Relaxed structures: MgAl10O16

One point defect at a time was put into MgAl10O16: O vacancy (site 4 of 8); Mg-on-Al antisite (site 3 of 6). The perfect cell has 27 atoms. Its lattice was held, and the atoms relaxed.

MgAl10O16 (R3m), relaxed in r2SCAN (VASP):
{"group": "R3m", "cell": {"a": 5.657, "c": 27.092}, "sites": [["Al", "3a", 0, 0, 0.1893], ["Al", "3a", 0, 0, 0.3101], ["Al", "3a", 0, 0, 0.498], ["Al", "3a", 0, 0, 0.6913], ["Al", "9b", 0.0027, 0.5013, 0.747], ["Al", "9b", 0.172, 0.344, 0.5873], ["Mg", "3a", 0, 0, 0.8098], ["O", "3a", 0, 0, 0.1227], ["O", "3a", 0, 0, 0.3757], ["O", "3a", 0, 0, 0.6227], ["O", "3a", 0, 0, 0.8824], ["O", "9b", 0.0408, 0.5204, 0.1219], ["O", "9b", 0.1675, 0.335, 0.953], ["O", "9b", 0.1679, 0.3358, 0.7142], ["O", "9b", 0.1792, 0.3585, 0.2092]]}

MgAl10O16 (R3m), relaxed in OFR2 (VASP):
{"group": "R3m", "cell": {"a": 5.669, "c": 27.129}, "sites": [["Al", "3a", 0, 0, 0.1894], ["Al", "3a", 0, 0, 0.31], ["Al", "3a", 0, 0, 0.498], ["Al", "3a", 0, 0, 0.6914], ["Al", "9b", 0.0026, 0.5013, 0.747], ["Al", "9b", 0.1719, 0.3438, 0.5873], ["Mg", "3a", 0, 0, 0.8097], ["O", "3a", 0, 0, 0.1226], ["O", "3a", 0, 0, 0.3757], ["O", "3a", 0, 0, 0.6227], ["O", "3a", 0, 0, 0.8822], ["O", "9b", 0.0401, 0.52, 0.122], ["O", "9b", 0.167, 0.334, 0.9532], ["O", "9b", 0.1684, 0.3368, 0.714], ["O", "9b", 0.1794, 0.3588, 0.2093]]}

MgAl10O16 (R3m), relaxed in LAK (VASP):
{"group": "R3m", "cell": {"a": 5.675, "c": 27.19}, "sites": [["Al", "3a", 0, 0, 0.3088], ["Al", "3a", 0, 0, 0.502], ["Al", "3a", 0, 0, 0.6898], ["Al", "3a", 0, 0, 0.8109], ["Al", "9b", 0.0109, 0.5054, 0.746], ["Al", "9b", 0.1681, 0.3361, 0.5864], ["Mg", "3a", 0, 0, 0.1901], ["O", "3a", 0, 0, 0.1175], ["O", "3a", 0, 0, 0.3774], ["O", "3a", 0, 0, 0.6242], ["O", "3a", 0, 0, 0.8775], ["O", "9b", 0.0019, 0.5009, 0.6191], ["O", "9b", 0.0021, 0.5011, 0.3803], ["O", "9b", 0.0248, 0.5124, 0.1242], ["O", "9b", 0.187, 0.374, 0.2114]]}

A neutral O vacancy (site 4 of 8) in MgAl10O16 (R3m), 27-atom cell, relaxed in r2SCAN (VASP):
26
Lattice="-4.8987 -2.8283 0 4.8987 -2.8283 0 1.6329 2.8283 9.0306" pbc="T T T"
Al 1.633 -2.828 0.657
O -1.629 -2.822 1.156
O 0.811 -4.252 1.283
O 3.263 -2.817 1.33
O 0.828 -1.411 1.33
Al -0.797 -4.24 2.186
Al -3.274 -2.81 2.186
Al -0.809 -1.401 2.204
O -0.196 -2.839 3.314
O -2.361 -1.59 3.314
O -0.004 -0.007 3.326
Mg 1.721 -2.676 3.81
Al 3.229 -0.064 4.431
Al -0.007 -0.013 5.132
O -0.888 -1.538 5.663
O 4.013 -1.323 5.676
O 1.746 -0.014 5.676
O 1.633 -2.828 5.827
Al 2.417 -1.47 6.882
Al 4.947 -0.003 6.854
Al 2.423 1.454 6.854
O 0.805 -1.418 7.761
O -1.631 -0.012 7.761
O 3.262 -0.007 7.841
O 0.812 1.407 7.753
Al -0.002 -0.003 8.395

A neutral O vacancy (site 4 of 8) in MgAl10O16 (R3m), 27-atom cell, relaxed in PBEsol (Quantum ESPRESSO):
26
Lattice="-4.9209 -2.8411 0 4.9209 -2.8411 0 1.6403 2.8411 9.0632" pbc="T T T"
Al 1.64 -2.842 0.663
O -1.637 -2.835 1.159
O 0.812 -4.276 1.283
O 3.28 -2.829 1.335
O 0.831 -1.416 1.335
Al -0.799 -4.259 2.193
Al -3.288 -2.822 2.193
Al -0.814 -1.409 2.214
O -0.196 -2.853 3.326
O -2.373 -1.596 3.326
O -0.004 -0.008 3.339
Mg 1.735 -2.676 3.817
Al 3.243 -0.066 4.447
Al -0.009 -0.016 5.157
O -0.895 -1.55 5.683
O 4.031 -1.329 5.698
O 1.754 -0.015 5.698
O 1.641 -2.841 5.845
Al 2.428 -1.476 6.906
Al 4.969 -0.003 6.877
Al 2.434 1.461 6.877
O 0.81 -1.428 7.791
O -1.642 -0.012 7.791
O 0.818 1.417 7.784
O 3.277 -0.007 7.871
Al -0.001 -0.002 8.419

A neutral O vacancy (site 4 of 8) in MgAl10O16 (R3m), 27-atom cell, relaxed in OFR2 (VASP):
26
Lattice="-4.9096 -2.8346 0 4.9096 -2.8346 0 1.6365 2.8346 9.0429" pbc="T T T"
Al 1.636 -2.835 0.661
O -1.633 -2.828 1.158
O 0.81 -4.267 1.28
O 3.274 -2.823 1.327
O 0.828 -1.411 1.327
Al -0.799 -4.249 2.189
Al -3.28 -2.817 2.189
Al -0.811 -1.405 2.209
O -0.192 -2.844 3.321
O -2.367 -1.588 3.321
O -0.004 -0.007 3.33
Mg 1.728 -2.675 3.812
Al 3.233 -0.069 4.435
Al -0.009 -0.015 5.143
O -0.892 -1.546 5.671
O 4.022 -1.326 5.687
O 1.75 -0.015 5.687
O 1.637 -2.834 5.827
Al 2.423 -1.473 6.891
Al 4.957 -0.003 6.862
Al 2.429 1.457 6.862
O 0.809 -1.426 7.777
O -1.639 -0.012 7.777
O 0.817 1.415 7.768
O 3.269 -0.007 7.853
Al -0.001 -0.002 8.402

A neutral O vacancy (site 4 of 8) in MgAl10O16 (R3m), 27-atom cell, relaxed in LAK (VASP):
26
Lattice="-4.9147 -2.8375 0 4.9147 -2.8375 0 1.6382 2.8375 9.0632" pbc="T T T"
Al 1.64 -2.835 0.658
O -1.634 -2.83 1.161
O 0.816 -4.261 1.29
O 3.273 -2.824 1.333
O 0.833 -1.415 1.333
Al -0.799 -4.254 2.192
Al -3.284 -2.819 2.192
Al -0.811 -1.404 2.207
O -0.197 -2.847 3.325
O -2.367 -1.594 3.325
O -0.004 -0.007 3.334
Mg 1.721 -2.694 3.836
Al 3.239 -0.064 4.445
Al -0.008 -0.013 5.144
O -0.891 -1.543 5.683
O 4.026 -1.33 5.694
O 1.75 -0.016 5.694
O 1.638 -2.838 5.854
Al 2.424 -1.476 6.911
Al 4.963 -0.003 6.882
Al 2.43 1.459 6.882
O 0.806 -1.42 7.789
O -1.633 -0.012 7.789
O 0.813 1.408 7.78
O 3.272 -0.007 7.868
Al -0.002 -0.003 8.429

A neutral Mg-on-Al antisite (site 3 of 6) in MgAl10O16 (R3m), 27-atom cell, spin-polarized, relaxed in r2SCAN (VASP):
{"group": "R-3m", "cell": {"a": 5.657, "c": 27.092}, "sites": [["Al", "3b", 0, 0, 0.5], ["Al", "6c", 0, 0, 0.3104], ["Al", "18h", 0.0044, 0.5022, 0.7475], ["Mg", "6c", 0, 0, 0.1888], ["O", "6c", 0, 0, 0.1171], ["O", "6c", 0, 0, 0.376], ["O", "18h", 0.0009, 0.5005, 0.6205], ["O", "18h", 0.0396, 0.5198, 0.1218]]}

A neutral Mg-on-Al antisite (site 3 of 6) in MgAl10O16 (R3m), 27-atom cell, spin-polarized, relaxed in PBEsol (Quantum ESPRESSO):
{"group": "R-3m", "cell": {"a": 5.682, "c": 27.19}, "sites": [["Al", "3b", 0, 0, 0.5], ["Al", "6c", 0, 0, 0.3102], ["Al", "18h", 0.0044, 0.5022, 0.7474], ["Mg", "6c", 0, 0, 0.1889], ["O", "6c", 0, 0, 0.1171], ["O", "6c", 0, 0, 0.3759], ["O", "18h", 0.0017, 0.5008, 0.6205], ["O", "18h", 0.0396, 0.5198, 0.1217]]}

A neutral Mg-on-Al antisite (site 3 of 6) in MgAl10O16 (R3m), 27-atom cell, spin-polarized, relaxed in OFR2 (VASP):
{"group": "R-3m", "cell": {"a": 5.669, "c": 27.129}, "sites": [["Al", "3b", 0, 0, 0.5], ["Al", "6c", 0, 0, 0.3103], ["Al", "18h", 0.0044, 0.5022, 0.7475], ["Mg", "6c", 0, 0, 0.1889], ["O", "6c", 0, 0, 0.1172], ["O", "6c", 0, 0, 0.376], ["O", "18h", 0.0019, 0.501, 0.6207], ["O", "18h", 0.039, 0.5195, 0.1218]]}

A neutral Mg-on-Al antisite (site 3 of 6) in MgAl10O16 (R3m), 27-atom cell, spin-polarized, relaxed in LAK (VASP):
{"group": "R-3m", "cell": {"a": 5.675, "c": 27.19}, "sites": [["Al", "3b", 0, 0, 0.5], ["Al", "6c", 0, 0, 0.3106], ["Al", "18h", 0.0044, 0.5022, 0.7475], ["Mg", "6c", 0, 0, 0.1884], ["O", "6c", 0, 0, 0.1169], ["O", "6c", 0, 0, 0.376], ["O", "18h", 0.0003, 0.5001, 0.6204], ["O", "18h", 0.0394, 0.5197, 0.1218]]}
